Relaxed structures: Au3Cu3Sn5Bi

In Au3Cu3Sn5Bi, every Bi atom was replaced by In or Sb. Each began in the structure of Au3Cu3Sn5Bi, and the atoms and the lattice relaxed within its symmetry.

Au3Cu3Sn5In (P3m1), relaxed in PBEsol (VASP):
{"group": "P3m1", "cell": {"a": 4.21, "c": 15.843}, "sites": [["Au", "1b", "1/3", "2/3", 0.4857], ["Au", "1b", "1/3", "2/3", 0.6665], ["Au", "1b", "1/3", "2/3", 0.8475], ["Cu", "1b", "1/3", "2/3", 0.0129], ["Cu", "1b", "1/3", "2/3", 0.1666], ["Cu", "1b", "1/3", "2/3", 0.3207], ["In", "1a", 0, 0, 0.2431], ["Sn", "1a", 0, 0, 0.5756], ["Sn", "1a", 0, 0, 0.9384], ["Sn", "1c", "2/3", "1/3", 0.0916], ["Sn", "1c", "2/3", "1/3", 0.3945], ["Sn", "1c", "2/3", "1/3", 0.7569]]}

Au3Cu3Sn5Sb (P3m1), relaxed in PBEsol (VASP):
{"group": "P3m1", "cell": {"a": 4.242, "c": 15.782}, "sites": [["Au", "1b", "1/3", "2/3", 0.487], ["Au", "1b", "1/3", "2/3", 0.6668], ["Au", "1b", "1/3", "2/3", 0.8465], ["Cu", "1b", "1/3", "2/3", 0.0116], ["Cu", "1b", "1/3", "2/3", 0.1664], ["Cu", "1b", "1/3", "2/3", 0.3214], ["Sb", "1a", 0, 0, 0.2438], ["Sn", "1a", 0, 0, 0.5775], ["Sn", "1a", 0, 0, 0.9358], ["Sn", "1c", "2/3", "1/3", 0.088], ["Sn", "1c", "2/3", "1/3", 0.3987], ["Sn", "1c", "2/3", "1/3", 0.7564]]}
